Crystal record: LiYbTe2 (Imma)

This crystal was built from LiYbS2 (R-3m) by replacing S by Te, then rearranging the Li and Yb atoms into a pattern of space group Imma.

Method
VASP relaxed the cell in HSE06, with PBE PAW potentials (Li_sv, Te_GW, Yb_3), a 520 eV cutoff, Gaussian smearing of 0.1 eV, 25% exact exchange screened at 0.2 1/Å, and energies, forces and stresses corrected to twice the k-points along each axis by r2SCAN's change. A copy was also relaxed with r2SCAN (VASP).

Computing times, on virtual CPUs of a shared Intel Xeon server
Method | k-points | One run
HSE06 (VASP) | 2×2×2 | 7.7 min on 16 CPUs
r2SCAN (VASP) | 4×4×4 | 2.9 min on 8 CPUs
TASK (VASP) | 4×4×4 | 7.2 min on 2 CPUs
One run is the wall time to compute the 16-atom cell from scratch, at fixed geometry with those k-points, plus any analysis of its bands, orbitals and charges, which differs between methods. Semilocal runs correct the energies, forces and stresses of HSE06 (VASP) for a coarse k-mesh, and a single run's time leaves them out.

Spin-orbit coupling is left out of the properties listed below, though the crystal holds Te. HSE06: The 4f electrons are frozen in the core as in Yb3+, so there are no 4f levels or moments. r2SCAN: The 4f electrons are frozen in the core as in Yb3+, so there are no 4f levels or moments. The HSE06 k-mesh is coarse, which can put its gap about 0.05 eV off.

Properties
Property | Method and value
Band gap (eV) | HSE06 gives 1.04, r2SCAN gives 0.80
Formation energy (eV/atom) | r2SCAN gives −1.459
Volume per atom (Å³) | HSE06 gives 27.36, r2SCAN gives 27.64

In HSE06 the gap is direct in this ordered cell; the valence edge is mainly Te p; the conduction edge is mainly Yb d. PBEsol in the program VASP disagrees on the band gap, giving 0.31 eV. TASK in the program VASP disagrees on the band gap, giving 1.40 eV.

Stability
At 0 K, the machine-learned potential PET-OMat-S finds no imaginary vibration at the zone centre. In HSE06 another ordering, of space group R-3m, lies 55 meV/atom lower.

Structure
data_LiYbTe2
_symmetry_space_group_name_H-M 'Imma'
_symmetry_Int_Tables_number 74
_cell_length_a 8.485
_cell_length_b 12.155
_cell_length_c 8.488
_cell_angle_alpha 90
_cell_angle_beta 90
_cell_angle_gamma 90
loop_
_atom_site_label
_atom_site_fract_x
_atom_site_fract_y
_atom_site_fract_z
Li1 0.25 0.25 0.75
Li2 0 0 0
Yb1 0 0 0.5
Te1 0.25 0.0007 0.25
Te2 0 0.25 0.5062
Te3 0 0.25 0.0017
Yb2 0.25 0.25 0.25